Relaxed structures: SiC

The amount of P in SiC was varied, by putting it in place of one Si atom (site 1 of 3) in cells of 36 and 12 atoms. In each cell the atoms and the lattice relaxed.

P substituting for Si (site 1 of 3) in SiC (P63mc), 5.56% P, relaxed in PBE (VASP):
{"group": "P31m", "cell": {"a": 5.353, "c": 15.141}, "sites": [["C", "1a", 0, 0, 0.0418], ["C", "1a", 0, 0, 0.7119], ["C", "2b", "1/3", "2/3", 0.04], ["C", "2b", "1/3", "2/3", 0.7076], ["C", "3c", 0, 0.332, 0.5424], ["C", "3c", 0, 0.3336, 0.2078], ["C", "3c", 0, 0.6666, 0.3749], ["C", "3c", 0, 0.6774, 0.8728], ["P", "1a", 0, 0, 0.8315], ["Si", "1a", 0, 0, 0.1673], ["Si", "2b", "1/3", "2/3", 0.1666], ["Si", "2b", "1/3", "2/3", 0.8302], ["Si", "3c", 0, 0.3335, 0.3336], ["Si", "3c", 0, 0.3354, 0.6669], ["Si", "3c", 0, 0.6664, 0.5007], ["Si", "3c", 0, 0.6688, 0.0001]]}

P substituting for Si (site 1 of 3) in SiC (P63mc), 16.7% P, relaxed in PBE (VASP):
12
Lattice="1.5479 2.6811 0 -3.0958 0 0 0 0 15.0065" pbc="T T T"
Si 0 0 0.012
C 0 0 1.959
P -1.548 0.894 2.551
C -1.548 0.894 4.33
Si 0 1.787 4.957
C 0 1.787 6.837
Si 0 0 7.472
C 0 0 9.373
Si 0 1.787 10.002
C 0 1.787 11.902
Si -1.548 0.894 12.516
C -1.548 0.894 14.432
